Ru2NiSn3 (Cmmm)

This crystal was modelled from Fe2CoSn3 (Cmmm) by replacing Co by Ni, then replacing Fe by Ru.

How was it computed?
r2SCAN: meta-GGA DFT, gave the structure
HSE06: hybrid DFT, relaxed for itself
PBEsol: plane-wave DFT, relaxed for itself
PET-OMat-S: machine-learned potential, relaxed for itself

Computing times, on virtual CPUs of a shared AMD EPYC server
Method | k-points | One run
r2SCAN | 8×8×8 | 84 s on 1 CPU
PBEsol | 8×8×8 | 49 s on 1 CPU
r2SCAN (second run) | 8×8×8 | 43 s on 1 CPU
HSE06 | 7×7×7 | 45 s on 6 CPUs
PET-OMat-S | n/a | under 1 s on 1 CPU
PBEsol+DMFT (w2dynamics) | 8×8×8 | not given
One run is the wall time to compute the 6-atom cell from scratch, at fixed geometry with those k-points, plus any analysis of its bands, orbitals and charges, which differs between methods. DMFT's k-points and times are for primitive cells, which can have fewer atoms, and one run covers its bands and all the iterations of its loop.

The properties listed below are for a state with no moment on Ni. HSE06 tends to make a metal's bands too wide and its moments too large, so a GGA is often nearer to measurement. The density of states is a broadened average over interpolated bands, and can be 20% or more from the value at the Fermi level itself.

Where are the atoms?
The crystal is orthorhombic (Cmmm). Its primitive cell in extended XYZ format, in Å:
6
Lattice="2.8916 -4.5461 0 2.8916 4.5461 0 0 0 4.2693" pbc="T T T"
Ru 1.446 2.273 0
Ru 1.446 -2.273 0
Ni 0 0 0
Sn 2.892 0 0
Sn 2.892 -3.008 2.135
Sn 2.892 3.008 2.135

What does the calculation predict?
Property | Method and value
Formation energy (eV/atom) | r2SCAN gives −0.115, HSE06 gives −0.215, PBEsol gives −0.150, PET-OMat-S gives −0.135
Volume per atom (Å³) | r2SCAN gives 18.71, HSE06 gives 18.47, PBEsol gives 18.45, PET-OMat-S gives 19.16
Bulk modulus (GPa) | r2SCAN gives 148, PBEsol gives 151, PET-OMat-S gives 136
Density of states at E_F (states/eV per atom) | r2SCAN gives 0.54, HSE06 gives 0.42, PBEsol gives 0.60
Shear modulus (GPa) | r2SCAN gives 74, PBEsol gives 74, PET-OMat-S gives 71
Debye temperature from elasticity (K) | r2SCAN gives 357, PBEsol gives 355, PET-OMat-S gives 350

It has no band gap in r2SCAN, and the states at the Fermi level are mainly Ru d. It has none in HSE06 either. Dynamical mean-field theory (PBEsol+DMFT in w2dynamics; U = 8.5 eV and J = 0.93 eV on Ni d; U = 4.7 eV and J = 0.62 eV on Ru d) describes the paramagnet at 600 K. Such results depend on U and J. The paramagnet is a Fermi liquid. It has a mass enhancement of 1.2 and no large unscreened d moment.

What is known of its stability?
At 0 K, PBEsol finds it unstable, with imaginary vibration at the zone centre (down to 68i cm⁻¹).